Relaxed structures: P

In pure P, every P atom was replaced by As or Sb. Each began in the structure of P, and the atoms and the lattice relaxed within its symmetry.

P (R-3m), relaxed in vdW-DF-cx (VASP):
{"group": "R-3m", "cell": {"a": 7.836, "c": 10.598}, "sites": [["P", "6c", 0, 0, 0.1746], ["P", "18h", 0.0943, 0.1885, 0.6547]]}

P (R-3m), relaxed in HSE06+D3(BJ) (our DFT code):
{"group": "R-3m", "cell": {"a": 7.77, "c": 10.462}, "sites": [["P", "6c", 0, 0, 0.1728], ["P", "18h", 0.0938, 0.1875, 0.6567]]}

As (R-3m), relaxed in rVV10 (our DFT code):
{"group": "R-3m", "cell": {"a": 8.481, "c": 11.2}, "sites": [["As", "6c", 0, 0, 0.1632], ["As", "18h", 0.098, 0.1959, 0.6552]]}

As (R-3m), relaxed in vdW-DF-cx (VASP):
{"group": "R-3m", "cell": {"a": 8.155, "c": 10.937}, "sites": [["As", "6c", 0, 0, 0.1653], ["As", "18h", 0.1015, 0.203, 0.6495]]}

As (R-3m), relaxed in HSE06+D3(BJ) (our DFT code):
{"group": "R-3m", "cell": {"a": 8.066, "c": 10.793}, "sites": [["As", "6c", 0, 0, 0.1646], ["As", "18h", 0.1006, 0.2011, 0.6515]]}

As (R-3m), relaxed in LDA (CP2K):
{"group": "R-3m", "cell": {"a": 7.849, "c": 10.52}, "sites": [["As", "6c", 0, 0, 0.1603], ["As", "18h", 0.1053, 0.2105, 0.6481]]}

Sb (R-3m), relaxed in r2SCAN+D3(BJ) (our DFT code):
{"group": "R-3m", "cell": {"a": 4.309, "c": 11.592}, "sites": [["Sb", "6c", 0, 0, 0.2677]]}

Sb (R-3m), relaxed in rVV10 (our DFT code):
{"group": "R-3m", "cell": {"a": 4.404, "c": 11.838}, "sites": [["Sb", "6c", 0, 0, 0.268]]}

Sb (R-3m), relaxed in vdW-DF-cx (VASP):
{"group": "R-3m", "cell": {"a": 4.338, "c": 11.297}, "sites": [["Sb", "6c", 0, 0, 0.2649]]}

Sb (R-3m), relaxed in HSE06+D3(BJ) (our DFT code):
{"group": "R-3m", "cell": {"a": 4.249, "c": 11.033}, "sites": [["Sb", "6c", 0, 0, 0.2651]]}

Sb (R-3m), relaxed in LDA (CP2K):
{"group": "R-3m", "cell": {"a": 4.295, "c": 11.327}, "sites": [["Sb", "6c", 0, 0, 0.2666]]}
